Relaxed structures: AgCu4Sn

In AgCu4Sn, every Cu atom was replaced by Ni, Pd or Au. Each began in the structure of AgCu4Sn, and the atoms and the lattice relaxed within its symmetry.

AgCu4Sn (F-43m), relaxed in PBEsol (VASP):
{"group": "F-43m", "cell": {"a": 6.943}, "sites": [["Ag", "4a", 0, 0, 0], ["Cu", "16e", 0.1253, 0.1253, 0.6253], ["Sn", "4c", 0.25, 0.25, 0.25]]}

AgCu4Sn (F-43m), relaxed in LDA (GPAW):
{"group": "F-43m", "cell": {"a": 6.856}, "sites": [["Ag", "4a", 0, 0, 0], ["Cu", "16e", 0.1253, 0.1253, 0.6253], ["Sn", "4c", 0.25, 0.25, 0.25]]}

AgCu4Sn (F-43m), relaxed in rMS-RPBEl (VASP):
{"group": "F-43m", "cell": {"a": 6.982}, "sites": [["Ag", "4a", 0, 0, 0], ["Cu", "16e", 0.1253, 0.1253, 0.6253], ["Sn", "4c", 0.25, 0.25, 0.25]]}

AgNi4Sn (F-43m), relaxed in rMS-RPBEl (VASP):
{"group": "F-43m", "cell": {"a": 6.807}, "sites": [["Ag", "4a", 0, 0, 0], ["Ni", "16e", 0.1251, 0.1251, 0.6251], ["Sn", "4c", 0.25, 0.25, 0.25]]}

AgPd4Sn (F-43m), unstable to distortion according to a learned potential, relaxed in rMS-RPBEl (VASP):
{"group": "F-43m", "cell": {"a": 7.427}, "sites": [["Ag", "4a", 0, 0, 0], ["Pd", "16e", 0.125, 0.125, 0.625], ["Sn", "4c", 0.25, 0.25, 0.25]]}

AgAu4Sn (F-43m), unstable to distortion according to a learned potential, relaxed in LDA (GPAW):
{"group": "F-43m", "cell": {"a": 7.686}, "sites": [["Ag", "4a", 0, 0, 0], ["Au", "16e", 0.1253, 0.1253, 0.6253], ["Sn", "4c", 0.25, 0.25, 0.25]]}

AgAu4Sn (F-43m), unstable to distortion according to a learned potential, relaxed in rMS-RPBEl (VASP):
{"group": "F-43m", "cell": {"a": 7.748}, "sites": [["Ag", "4a", 0, 0, 0], ["Au", "16e", 0.1253, 0.1253, 0.6253], ["Sn", "4c", 0.25, 0.25, 0.25]]}

AgPd4Sn (F-43m), held on the lattice of AgCu4Sn, relaxed in PBEsol (VASP):
{"group": "F-43m", "cell": {"a": 6.943}, "sites": [["Ag", "4a", 0, 0, 0], ["Pd", "16e", 0.1251, 0.1251, 0.6251], ["Sn", "4c", 0.25, 0.25, 0.25]]}

AgPd4Sn (F-43m), held on the lattice of AgCu4Sn, relaxed in r2SCAN (VASP):
{"group": "F-43m", "cell": {"a": 6.984}, "sites": [["Ag", "4a", 0, 0, 0], ["Pd", "16e", 0.1251, 0.1251, 0.6251], ["Sn", "4c", 0.25, 0.25, 0.25]]}

AgPd4Sn (F-43m), held on the lattice of AgCu4Sn, relaxed in rMS-RPBEl (VASP):
{"group": "F-43m", "cell": {"a": 6.982}, "sites": [["Ag", "4a", 0, 0, 0], ["Pd", "16e", 0.1251, 0.1251, 0.6251], ["Sn", "4c", 0.25, 0.25, 0.25]]}
